Relaxed structures: Y2RhCoC

One point defect at a time was put into Y2RhCoC: Co vacancy; Rh-on-Co antisite. The perfect cell has 30 atoms. Its lattice was held, and the atoms relaxed.

Y2RhCoC (P4/mmm), relaxed in r2SCAN:
{"group": "P4/mmm", "cell": {"a": 4.942, "c": 3.533}, "sites": [["C", "1b", 0, 0, 0.5], ["Co", "1a", 0, 0, 0], ["Rh", "1c", 0.5, 0.5, 0], ["Y", "2e", 0, 0.5, 0.5]]}

Y2RhCoC (P4/mmm), relaxed in PBEsol:
{"group": "P4/mmm", "cell": {"a": 4.885, "c": 3.525}, "sites": [["C", "1b", 0, 0, 0.5], ["Co", "1a", 0, 0, 0], ["Rh", "1c", 0.5, 0.5, 0], ["Y", "2e", 0, 0.5, 0.5]]}

Y2RhCoC (P4/mmm), relaxed in r2SCAN+rVV10:
{"group": "P4/mmm", "cell": {"a": 4.923, "c": 3.526}, "sites": [["C", "1b", 0, 0, 0.5], ["Co", "1a", 0, 0, 0], ["Rh", "1c", 0.5, 0.5, 0], ["Y", "2e", 0, 0.5, 0.5]]}

A neutral Co vacancy in Y2RhCoC (P4/mmm), 30-atom cell, relaxed in r2SCAN:
{"group": "I4/mmm", "cell": {"a": 6.989, "c": 21.2}, "sites": [["C", "4e", 0, 0, 0.0855], ["C", "4e", 0, 0, 0.2505], ["C", "4e", 0, 0, 0.4173], ["Co", "2b", 0, 0, 0.5], ["Co", "4e", 0, 0, 0.1679], ["Co", "4e", 0, 0, 0.3335], ["Rh", "4c", 0, 0.5, 0], ["Rh", "8g", 0, 0.5, 0.1666], ["Y", "8f", 0.25, 0.25, 0.25], ["Y", "16m", 0.2485, 0.2485, 0.0831]]}

A neutral Co vacancy in Y2RhCoC (P4/mmm), 30-atom cell, relaxed in PBEsol:
{"group": "I4/mmm", "cell": {"a": 6.909, "c": 21.147}, "sites": [["C", "4e", 0, 0, 0.0843], ["C", "4e", 0, 0, 0.2502], ["C", "4e", 0, 0, 0.4171], ["Co", "2b", 0, 0, 0.5], ["Co", "4e", 0, 0, 0.1672], ["Co", "4e", 0, 0, 0.3332], ["Rh", "4c", 0, 0.5, 0], ["Rh", "8g", 0, 0.5, 0.1668], ["Y", "8f", 0.25, 0.25, 0.25], ["Y", "16m", 0.2485, 0.2485, 0.083]]}

A neutral Co vacancy in Y2RhCoC (P4/mmm), 30-atom cell, relaxed in r2SCAN+rVV10:
{"group": "I4/mmm", "cell": {"a": 6.962, "c": 21.158}, "sites": [["C", "4e", 0, 0, 0.085], ["C", "4e", 0, 0, 0.2503], ["C", "4e", 0, 0, 0.4172], ["Co", "2b", 0, 0, 0.5], ["Co", "4e", 0, 0, 0.1676], ["Co", "4e", 0, 0, 0.3334], ["Rh", "4c", 0, 0.5, 0], ["Rh", "8g", 0, 0.5, 0.1666], ["Y", "8f", 0.25, 0.25, 0.25], ["Y", "16m", 0.2485, 0.2485, 0.083]]}

A neutral Rh-on-Co antisite in Y2RhCoC (P4/mmm), 30-atom cell, relaxed in r2SCAN:
{"group": "I4/mmm", "cell": {"a": 6.989, "c": 21.2}, "sites": [["C", "4e", 0, 0, 0.0894], ["C", "4e", 0, 0, 0.2526], ["C", "4e", 0, 0, 0.4175], ["Co", "2b", 0, 0, 0.5], ["Co", "4e", 0, 0, 0.1703], ["Co", "4e", 0, 0, 0.3348], ["Rh", "2a", 0, 0, 0], ["Rh", "4c", 0, 0.5, 0], ["Rh", "8g", 0, 0.5, 0.1671], ["Y", "8f", 0.25, 0.25, 0.25], ["Y", "16m", 0.2489, 0.2489, 0.4159]]}

A neutral Rh-on-Co antisite in Y2RhCoC (P4/mmm), 30-atom cell, relaxed in PBEsol:
{"group": "I4/mmm", "cell": {"a": 6.909, "c": 21.147}, "sites": [["C", "4e", 0, 0, 0.089], ["C", "4e", 0, 0, 0.2526], ["C", "4e", 0, 0, 0.4175], ["Co", "2b", 0, 0, 0.5], ["Co", "4e", 0, 0, 0.1702], ["Co", "4e", 0, 0, 0.3347], ["Rh", "2a", 0, 0, 0], ["Rh", "4c", 0, 0.5, 0], ["Rh", "8g", 0, 0.5, 0.1671], ["Y", "8f", 0.25, 0.25, 0.25], ["Y", "16m", 0.2489, 0.2489, 0.4158]]}

A neutral Rh-on-Co antisite in Y2RhCoC (P4/mmm), 30-atom cell, relaxed in r2SCAN+rVV10:
{"group": "I4/mmm", "cell": {"a": 6.962, "c": 21.158}, "sites": [["C", "4e", 0, 0, 0.0894], ["C", "4e", 0, 0, 0.2526], ["C", "4e", 0, 0, 0.4175], ["Co", "2b", 0, 0, 0.5], ["Co", "4e", 0, 0, 0.1703], ["Co", "4e", 0, 0, 0.3348], ["Rh", "2a", 0, 0, 0], ["Rh", "4c", 0, 0.5, 0], ["Rh", "8g", 0, 0.5, 0.1671], ["Y", "8f", 0.25, 0.25, 0.25], ["Y", "16m", 0.249, 0.249, 0.4159]]}
